Relaxed structures: Ta

In pure Ta, one Ta atom in 32 was replaced by Cu, Pd or Re. All runs used one cell of 32 atoms, in which the atoms and the lattice relaxed.

Cu substituting for Ta in Ta (Im-3m), 1 in 32, relaxed in r2SCAN:
{"group": "Fm-3m", "cell": {"a": 13.179}, "sites": [["Cu", "4a", 0, 0, 0], ["Ta", "4b", 0, 0, 0.5], ["Ta", "8c", 0.25, 0.25, 0.25], ["Ta", "24d", 0, 0.25, 0.25], ["Ta", "24e", 0, 0, 0.2532], ["Ta", "32f", 0.1232, 0.1232, 0.1232], ["Ta", "32f", 0.1262, 0.1262, 0.3738]]}

Cu substituting for Ta in Ta (Im-3m), 1 in 32, relaxed in PBEsol:
{"group": "Fm-3m", "cell": {"a": 13.086}, "sites": [["Cu", "4a", 0, 0, 0], ["Ta", "4b", 0, 0, 0.5], ["Ta", "8c", 0.25, 0.25, 0.25], ["Ta", "24d", 0, 0.25, 0.25], ["Ta", "24e", 0, 0, 0.2528], ["Ta", "32f", 0.1233, 0.1233, 0.1233], ["Ta", "32f", 0.1263, 0.1263, 0.3737]]}

Pd substituting for Ta in Ta (Im-3m), 1 in 32, relaxed in r2SCAN:
{"group": "Fm-3m", "cell": {"a": 13.194}, "sites": [["Pd", "4a", 0, 0, 0], ["Ta", "4b", 0, 0, 0.5], ["Ta", "8c", 0.25, 0.25, 0.25], ["Ta", "24d", 0, 0.25, 0.25], ["Ta", "24e", 0, 0, 0.2523], ["Ta", "32f", 0.125, 0.125, 0.125], ["Ta", "32f", 0.1254, 0.1254, 0.3746]]}

Pd substituting for Ta in Ta (Im-3m), 1 in 32, relaxed in PBEsol:
{"group": "Fm-3m", "cell": {"a": 13.098}, "sites": [["Pd", "4a", 0, 0, 0], ["Ta", "4b", 0, 0, 0.5], ["Ta", "8c", 0.25, 0.25, 0.25], ["Ta", "24d", 0, 0.25, 0.25], ["Ta", "24e", 0, 0, 0.2519], ["Ta", "32f", 0.1252, 0.1252, 0.1252], ["Ta", "32f", 0.1255, 0.1255, 0.3745]]}

Re substituting for Ta in Ta (Im-3m), 1 in 32, relaxed in r2SCAN:
{"group": "Fm-3m", "cell": {"a": 13.191}, "sites": [["Re", "4a", 0, 0, 0], ["Ta", "4b", 0, 0, 0.5], ["Ta", "8c", 0.25, 0.25, 0.25], ["Ta", "24d", 0, 0.25, 0.25], ["Ta", "24e", 0, 0, 0.2529], ["Ta", "32f", 0.1221, 0.1221, 0.1221], ["Ta", "32f", 0.1255, 0.1255, 0.3745]]}

Re substituting for Ta in Ta (Im-3m), 1 in 32, relaxed in PBEsol:
{"group": "Fm-3m", "cell": {"a": 13.094}, "sites": [["Re", "4a", 0, 0, 0], ["Ta", "4b", 0, 0, 0.5], ["Ta", "8c", 0.25, 0.25, 0.25], ["Ta", "24d", 0, 0.25, 0.25], ["Ta", "24e", 0, 0, 0.2524], ["Ta", "32f", 0.1225, 0.1225, 0.1225], ["Ta", "32f", 0.1256, 0.1256, 0.3744]]}
